In4ScAlAs5N (P3m1)

This crystal was derived from In4GaAlN6 (P3m1; itself made from InN by substitution) by replacing Ga by Sc, then replacing 83.3% of the N by As in an ordered pattern.

PBEsol: plane-wave DFT, gave the structure
HSE06: hybrid DFT, at the PBEsol geometry
PET-MAD-S 1.6: machine-learned potential, relaxed for itself
r2SCAN: meta-GGA DFT, relaxed for itself

Computing times, on virtual CPUs of a shared Intel Xeon (Granite Rapids) server
Method | k-points | One run
PBEsol | 10×10×2 | 2.9 min on 2 CPUs
r2SCAN | 10×10×2 | 2.6 min on 1 CPU
HSE06 | 6×6×1 | 5.4 min on 2 CPUs
PET-MAD-S 1.6 | n/a | under 1 s on 1 CPU
One run is the wall time to compute the 12-atom cell from scratch, at fixed geometry with those k-points, plus any analysis of its bands, orbitals and charges, which differs between methods.

The crystal is trigonal (P3m1). Its primitive cell in POSCAR format:
In4ScAlAs5N
1.0
4.1181 0 0
-2.0591 3.5664 0
0 0 20.3313
As N Al Sc In
5 1 1 1 4
Direct
0.6667 0.3333 0.3059
0.3333 0.6667 0.1256
0.3333 0.6667 0.4845
0.6667 0.3333 0.9469
0.3333 0.6667 0.7699
0.6667 0.3333 0.6168
0.6667 0.3333 0.5252
0.3333 0.6667 0.9955
0.6667 0.3333 0.1766
0.3333 0.6667 0.3547
0.6667 0.3333 0.818
0.3333 0.6667 0.6403

Sc has 4 As at 2.57 to 2.65 Å; Al has 3 As at 2.52 and 1 N at 1.86 Å.

At 0 K, PET-MAD-S 1.6 finds no imaginary vibration in a supercell of 48 atoms. Its PBEsol energy of mixing from In4ScAlN6 and In4ScAlAs6 in the P3m1 structure is +105 meV/atom.

Property | Method and value
Band gap (eV) | PBEsol gives 0.00, HSE06 gives 0.21
Formation energy (eV/atom) | PBEsol gives −0.236, PET-MAD-S 1.6 gives −0.427, r2SCAN gives −0.426
Volume per atom (Å³) | PBEsol gives 24.88, PET-MAD-S 1.6 gives 25.06, r2SCAN gives 25.18
Bulk modulus (GPa) | PET-MAD-S 1.6 gives 65

It has no band gap in PBEsol.